Relaxed structures: Mn6FeCo5

In Mn6FeCo5, every Mn atom was replaced by Cr, Ni or Pt. Each began in the structure of Mn6FeCo5, and the atoms and the lattice relaxed within its symmetry.

Ni6FeCo5 (Immm), spin-polarized, unstable to distortion according to a learned potential, relaxed in PBEsol (VASP):
{"group": "Immm", "cell": {"a": 4.127, "b": 4.993, "c": 12.385}, "sites": [["Co", "2c", 0, 0, 0.5], ["Co", "4i", 0, 0, 0.1661], ["Co", "4j", 0, 0.5, 0.1665], ["Fe", "2b", 0, 0.5, 0.5], ["Ni", "4g", 0, 0.251, 0], ["Ni", "8l", 0, 0.2494, 0.3325]]}

Pt6FeCo5 (Immm), held on the lattice of Mn6FeCo5, spin-polarized, relaxed in PBEsol (VASP):
{"group": "Immm", "cell": {"a": 3.963, "b": 5.602, "c": 11.895}, "sites": [["Co", "2c", 0, 0, 0.5], ["Co", "4i", 0, 0, 0.1633], ["Co", "4j", 0, 0.5, 0.1652], ["Fe", "2b", 0, 0.5, 0.5], ["Pt", "4g", 0, 0.2527, 0], ["Pt", "8l", 0, 0.2488, 0.3311]]}
